Relaxed structures: Cd3Zn2STe4

In Cd3Zn2STe4, every Zn atom was replaced by Be or Mg. Each began in the structure of Cd3Zn2STe4, and the atoms and the lattice relaxed within its symmetry.

Cd3Mg2STe4 (Cm), relaxed in HSE06 (doubtful: the result may have an error that comes from the set-up or the analysis):
{"group": "Cm", "cell": {"a": 14.965, "b": 4.518, "c": 11.028, "beta": 119.71}, "sites": [["Cd", "2a", 0.1153, 0.5, 0.399], ["Cd", "2a", 0.1976, 0, 0.8074], ["Cd", "2a", 0.3867, 0, 0.5754], ["Mg", "2a", 0.3038, 0.5, 0.2266], ["Mg", "2a", 0.4976, 0.5, 0.9948], ["S", "2a", 0.3019, 0.5, 0.4476], ["Te", "2a", 0.0958, 0.5, 0.6431], ["Te", "2a", 0.2042, 0, 0.0679], ["Te", "2a", 0.3973, 0, 0.8395], ["Te", "2a", 0.4999, 0.5, 0.2487]]}

Cd3Mg2STe4 (Cm), relaxed in PBEsol (doubtful: the result may have an error that comes from the set-up or the analysis):
{"group": "Cm", "cell": {"a": 14.841, "b": 4.483, "c": 10.94, "beta": 119.79}, "sites": [["Cd", "2a", 0.1162, 0.5, 0.4003], ["Cd", "2a", 0.1965, 0, 0.8063], ["Cd", "2a", 0.3861, 0, 0.5747], ["Mg", "2a", 0.3048, 0.5, 0.2278], ["Mg", "2a", 0.4971, 0.5, 0.9939], ["S", "2a", 0.3024, 0.5, 0.4498], ["Te", "2a", 0.0016, 0, 0.2505], ["Te", "2a", 0.0951, 0.5, 0.6425], ["Te", "2a", 0.2046, 0, 0.0672], ["Te", "2a", 0.3955, 0, 0.8371]]}

Cd3Mg2STe4 (Cm), relaxed in r2SCAN (doubtful: the result may have an error that comes from the set-up or the analysis):
{"group": "Cm", "cell": {"a": 14.96, "b": 4.522, "c": 11.019, "beta": 119.83}, "sites": [["Cd", "2a", 0.1157, 0.5, 0.3996], ["Cd", "2a", 0.1973, 0, 0.8076], ["Cd", "2a", 0.386, 0, 0.5747], ["Mg", "2a", 0.3043, 0.5, 0.2268], ["Mg", "2a", 0.4974, 0.5, 0.9943], ["S", "2a", 0.3021, 0.5, 0.4477], ["Te", "2a", 0.0003, 0, 0.2489], ["Te", "2a", 0.0955, 0.5, 0.643], ["Te", "2a", 0.2043, 0, 0.0685], ["Te", "2a", 0.3969, 0, 0.8389]]}
